Relaxed structures: CuInSTe

The amount of Sn in CuInSTe was varied, by putting it in place of one In atom in cells of 32 and 16 atoms. In each cell the atoms and the lattice relaxed.

Sn substituting for In in CuInSTe (I212121), 12.5% Sn, relaxed in PBE (VASP):
32
Lattice="5.9087 -5.951 0 5.9733 6.0154 0 5.941 0.0322 11.9344" pbc="T T T"
Te 7.392 -2.673 0.035
Te 4.474 -0.254 0.035
Te 10.38 -0.207 0.025
Te 7.459 3.295 0.025
In 5.901 -4.454 1.611
In 5.964 1.527 1.611
Cu 2.971 -1.478 1.812
Cu 8.895 -1.449 1.812
S 10.264 -2.929 2.987
S 1.601 0.002 2.987
S 7.564 0.049 3.014
S 10.275 3.039 3.014
Cu 8.887 -4.439 4.127
Cu 8.92 1.544 4.193
In 5.933 -1.464 4.359
In 11.874 -1.431 4.38
Te 7.408 -3.247 5.935
Te 4.458 0.32 5.935
Te 10.387 0.313 6.003
Te 7.452 2.775 6.003
In 8.876 -1.484 7.546
In 8.963 4.573 7.546
Cu 5.941 1.517 7.756
Cu 11.898 1.571 7.756
S 7.196 -0.061 8.911
S 10.643 3.149 8.911
S 10.502 -2.937 8.956
S 13.245 0.074 8.956
Cu 11.874 -1.431 10.132
Sn 8.92 1.544 10.206
Cu 11.906 4.552 10.174
In 14.861 1.576 10.328

Sn substituting for In in CuInSTe (I212121), 25% Sn, relaxed in PBE (VASP):
16
Lattice="-2.9383 2.9685 -5.9771 2.9383 -2.9685 -5.9771 -6.02 -6.0799 0" pbc="T T T"
In -6.026 -4.609 -10.361
Cu -2.998 -1.538 -10.151
S -4.405 -6.056 -8.944
S -1.651 -3.028 -8.944
Cu -3.028 -4.542 -7.773
In -0.018 -1.502 -7.589
Te 1.437 -3.272 -5.967
Te -1.473 0.268 -5.967
Te -1.587 -5.757 -5.92
Te -4.469 -3.327 -5.92
In -2.969 -1.507 -4.383
Cu -5.996 -4.578 -4.173
S -4.761 -6.164 -3.011
S -1.295 -2.92 -3.011
Cu -0.018 -1.502 -1.791
Sn -3.028 -4.542 -1.727
